AlInTa2O8 (Cm)

This crystal was modelled from InTaO4 (C2/m) by replacing 50% of the In by Fe in an ordered pattern, then replacing Fe by Al.

HSE06: hybrid DFT (VASP), gave the structure
r2SCAN: meta-GGA DFT (VASP), relaxed for itself
PET-OMat-S: machine-learned potential, relaxed for itself
PBEsol: plane-wave DFT (VASP), relaxed for itself

Computing times, on virtual CPUs of a shared Intel Xeon server
Method | k-points | One run
HSE06 (VASP) | 3×3×2 | 5.7 min on 16 CPUs
PBEsol (VASP) | 6×6×4 | 2.3 min on 4 CPUs
r2SCAN (VASP) | 6×6×4 | 3 min on 6 CPUs
PET-OMat-S | n/a | under 1 s on 1 CPU
One run is the wall time to compute the 12-atom cell from scratch, at fixed geometry with those k-points, plus any analysis of its bands, orbitals and charges, which differs between methods. Semilocal runs correct the energies, forces and stresses of HSE06 (VASP) for a coarse k-mesh, and a single run's time leaves them out.

The HSE06 k-mesh is coarse, which can put its gap about 0.1 eV off.

The crystal is monoclinic (Cm). Its primitive cell in extended XYZ format, in Å:
12
Lattice="6.3562 -1.9215 0.0081 6.3562 1.9215 0.0081 -1.9864 0 6.3913" pbc="T T T"
O 0.013 0 2.293
O 10.855 0 4.03
O 1.789 0 0.112
O 11.049 0 0.046
O 1.864 0 3.994
O 8.723 0 2.168
O 3.968 0 1.98
O 6.579 0 4.546
Al 1.89 0 1.941
In 8.847 0 4.426
Ta -0.11 0 4.686
Ta 10.874 0 1.832

Ta has 6 O at 1.79 to 2.40 Å; Al has 6 O at 1.83 to 2.08 Å; In has 6 O at 2.02 to 2.27 Å.

Property | HSE06 | r2SCAN | PET-OMat-S | PBEsol
Band gap (eV) | 5.51 | 4.36 | n/a | 3.85
Formation energy (eV/atom) | −2.717 | −2.869 | n/a | −2.666
Volume per atom (Å³) | 13.02 | 13.09 | 13.44 | 13.08
Bulk modulus (GPa) | n/a | n/a | 167 | n/a
Harmonic-mean hole mass (m_e) | n/a | 2.86 | n/a | 2.85

In HSE06 the gap is indirect.

At 0 K, PET-OMat-S finds no imaginary vibration at the zone centre.